Crystal record: ZrTiTa2W2 (Pmma)

This crystal was derived from TiTaW (Imma; itself made from TaV2 by substitution) by making a 1 + 1 superlattice of Ti and Zr (100) planes ({110} on the underlying cubic axes).

The geometry is from PBEsol (420 eV cutoff) under symmetry constraints. Values from the machine-learned potential PET-OMAD-S and r2SCAN follow a separate relaxation.

Computing times, on virtual CPUs of a shared Intel Xeon (Granite Rapids) server
Method | k-points | One run
PBEsol | 6×6×4 | 2.2 min on 1 CPU
r2SCAN | 6×6×4 | 4.2 min on 1 CPU
PET-OMAD-S | n/a | under 1 s on 1 CPU
One run is the wall time to compute the 12-atom cell from scratch, at fixed geometry with those k-points, plus any analysis of its bands, orbitals and charges, which differs between methods.

The density of states is a broadened average over interpolated bands, and can be 20% or more from the value at the Fermi level itself.

The crystal is orthorhombic (Pmma). Its primitive cell in fractional coordinates:
a, b, c = 5.205, 5.396, 7.515 Å; α, β, γ = 90°, 90°, 90°
Zr 0 0.5 0.5
Zr 0 0 0.5
Ti 0.5 0 0
Ti 0.5 0.5 0
Ta 0.5 0.75 0.3674
Ta 0 0.25 0.882
Ta 0 0.75 0.118
Ta 0.5 0.25 0.6326
W 0.2527 0.75 0.76
W 0.7473 0.25 0.24
W 0.2527 0.25 0.24
W 0.7473 0.75 0.76

At 0 K, PBEsol finds no imaginary vibration at the zone centre. In PBEsol it is unstable against its elements.

Formation energy (eV/atom): PBEsol gives 0.145, PET-OMAD-S gives 0.171, r2SCAN gives 0.162
Volume per atom (Å³): PBEsol gives 17.59, PET-OMAD-S gives 17.56, r2SCAN gives 17.96
Bulk modulus (GPa): PET-OMAD-S gives 186
Density of states within 0.4 eV of E_F (states/eV per atom): PBEsol gives 0.73, r2SCAN gives 0.70

It has no band gap in PBEsol, and the states at the Fermi level are mainly Ta d, Ti d and W d.